Relaxed structures: Ca2Rh3Al

In Ca2Rh3Al, every Ca atom was replaced by Sr, Y or La. Each began in the structure of Ca2Rh3Al, and the atoms and the lattice relaxed within its symmetry.

Sr2Rh3Al (R-3m), relaxed in PBEsol:
{"group": "R-3m", "cell": {"a": 5.644, "c": 12.21}, "sites": [["Al", "3a", 0, 0, 0], ["Rh", "9d", 0, 0.5, 0.5], ["Sr", "6c", 0, 0, 0.3735]]}

Y2Rh3Al (R-3m), relaxed in PBEsol:
{"group": "R-3m", "cell": {"a": 5.559, "c": 11.683}, "sites": [["Al", "3a", 0, 0, 0], ["Rh", "9d", 0, 0.5, 0.5], ["Y", "6c", 0, 0, 0.37]]}

Sr2Rh3Al (R-3m), held on the lattice of Ca2Rh3Al, relaxed in r2SCAN:
{"group": "R-3m", "cell": {"a": 5.552, "c": 11.964}, "sites": [["Al", "3a", 0, 0, 0], ["Rh", "9d", 0, 0.5, 0.5], ["Sr", "6c", 0, 0, 0.3739]]}

Sr2Rh3Al (R-3m), held on the lattice of Ca2Rh3Al, relaxed in PBEsol:
{"group": "R-3m", "cell": {"a": 5.5, "c": 11.96}, "sites": [["Al", "3a", 0, 0, 0], ["Rh", "9d", 0, 0.5, 0.5], ["Sr", "6c", 0, 0, 0.3745]]}
